Computed properties of Sr2Ag6In (P-3m1)

The starting structure is a calculated one from the Alexandria database (agm005665749).

How was it computed?
Structure relaxed by r2SCAN in the program VASP. Relaxed separately: PBEsol (VASP) and the machine-learned potential PET-OMAD-S.

Computing times, on virtual CPUs of a shared Intel Xeon server
Method | k-points | One run
r2SCAN (VASP) | 6×6×5 | 5.3 min on 1 CPU
PBEsol (VASP) | 6×6×5 | 2.5 min on 1 CPU
TM (VASP) | 6×6×5 | 51 min on 1 CPU
PET-OMAD-S | n/a | under 1 s on 1 CPU
One run is the wall time to compute the 9-atom cell from scratch, at fixed geometry with those k-points, plus any analysis of its bands, orbitals and charges, which differs between methods.

The density of states is a broadened average over interpolated bands, and can be 20% or more from the value at the Fermi level itself.

What does the calculation predict?
Property | r2SCAN | PBEsol | PET-OMAD-S
Formation energy (eV/atom) | −0.240 | −0.213 | −0.202
Volume per atom (Å³) | 23.24 | 22.36 | 22.30
Bulk modulus (GPa) | n/a | 62 | 59
Density of states at E_F (states/eV per atom) | 0.46 | 0.50 | n/a
Highest phonon at Γ (cm⁻¹) | n/a | 160 | 164

It has no band gap in r2SCAN. With 8×8×7 k-points in place of 6×6×5, r2SCAN gives a density of states at E_F of 0.41 states/eV per atom.

What is known of its stability?
At 0 K, PBEsol finds no imaginary vibration at the zone centre.

Where are the atoms?
The crystal is trigonal (P-3m1). Its primitive cell in extended XYZ format, in Å:
9
Lattice="6.2155 0 0 -3.1077 5.3828 0 0 0 6.2524" pbc="T T T"
Sr 0 3.589 0.96
Sr 3.108 1.794 5.293
Ag -1.424 4.411 4.144
Ag 4.532 0.972 2.108
Ag 0 1.944 4.144
Ag 3.108 3.438 2.108
Ag 1.424 4.411 4.144
Ag 1.684 0.972 2.108
In 0 0 0